Relaxed structures: Sc6Ga2O

One point defect at a time was put into Sc6Ga2O: Sc-on-Ga antisite; N interstitial. The perfect cell has 36 atoms. Its lattice was held, and the atoms relaxed.

Sc6Ga2O (Fm-3m), relaxed in r2SCAN+SOC:
{"group": "Fm-3m", "cell": {"a": 8.738}, "sites": [["Ga", "8c", 0.25, 0.25, 0.25], ["O", "4a", 0, 0, 0], ["Sc", "24e", 0, 0, 0.2487]]}

A neutral Sc-on-Ga antisite in Sc6Ga2O (Fm-3m), 36-atom cell, relaxed in r2SCAN:
{"group": "P-43m", "cell": {"a": 8.74}, "sites": [["Ga", "1b", 0.5, 0.5, 0.5], ["Ga", "3c", 0, 0.5, 0.5], ["Ga", "3d", 0, 0, 0.5], ["O", "4e", 0.2547, 0.2547, 0.2547], ["Sc", "1a", 0, 0, 0], ["Sc", "12i", 0.0036, 0.2527, 0.2527], ["Sc", "12i", 0.2509, 0.2509, 0.5006]]}

A neutral Sc-on-Ga antisite in Sc6Ga2O (Fm-3m), 36-atom cell, relaxed in PBEsol:
{"group": "P-43m", "cell": {"a": 8.656}, "sites": [["Ga", "1b", 0.5, 0.5, 0.5], ["Ga", "3c", 0, 0.5, 0.5], ["Ga", "3d", 0, 0, 0.5], ["O", "4e", 0.2545, 0.2545, 0.2545], ["Sc", "1a", 0, 0, 0], ["Sc", "12i", 0.0039, 0.2529, 0.2529], ["Sc", "12i", 0.2507, 0.2507, 0.5005]]}

A neutral Sc-on-Ga antisite in Sc6Ga2O (Fm-3m), 36-atom cell, relaxed in r2SCAN+SOC:
{"group": "P-43m", "cell": {"a": 8.738}, "sites": [["Ga", "1b", 0.5, 0.5, 0.5], ["Ga", "3c", 0, 0.5, 0.5], ["Ga", "3d", 0, 0, 0.5], ["O", "4e", 0.2549, 0.2549, 0.2549], ["Sc", "1a", 0, 0, 0], ["Sc", "12i", 0.0037, 0.2526, 0.2526], ["Sc", "12i", 0.2509, 0.2509, 0.5006]]}

A neutral N interstitial in Sc6Ga2O (Fm-3m), 36-atom cell, relaxed in r2SCAN:
{"group": "Pm-3m", "cell": {"a": 8.74}, "sites": [["Ga", "8g", 0.2496, 0.2496, 0.2496], ["N", "1b", 0.5, 0.5, 0.5], ["O", "1a", 0, 0, 0], ["O", "3c", 0, 0.5, 0.5], ["Sc", "6e", 0, 0, 0.2493], ["Sc", "6f", 0.2511, 0.5, 0.5], ["Sc", "12h", 0, 0.2509, 0.5]]}

A neutral N interstitial in Sc6Ga2O (Fm-3m), 36-atom cell, relaxed in PBEsol:
{"group": "Pm-3m", "cell": {"a": 8.656}, "sites": [["Ga", "8g", 0.2498, 0.2498, 0.2498], ["N", "1b", 0.5, 0.5, 0.5], ["O", "1a", 0, 0, 0], ["O", "3c", 0, 0.5, 0.5], ["Sc", "6e", 0, 0, 0.249], ["Sc", "6f", 0.2508, 0.5, 0.5], ["Sc", "12h", 0, 0.2511, 0.5]]}

A neutral N interstitial in Sc6Ga2O (Fm-3m), 36-atom cell, relaxed in r2SCAN+SOC:
{"group": "Pm-3m", "cell": {"a": 8.738}, "sites": [["Ga", "8g", 0.2496, 0.2496, 0.2496], ["N", "1b", 0.5, 0.5, 0.5], ["O", "1a", 0, 0, 0], ["O", "3c", 0, 0.5, 0.5], ["Sc", "6e", 0, 0, 0.2493], ["Sc", "6f", 0.2511, 0.5, 0.5], ["Sc", "12h", 0, 0.2509, 0.5]]}
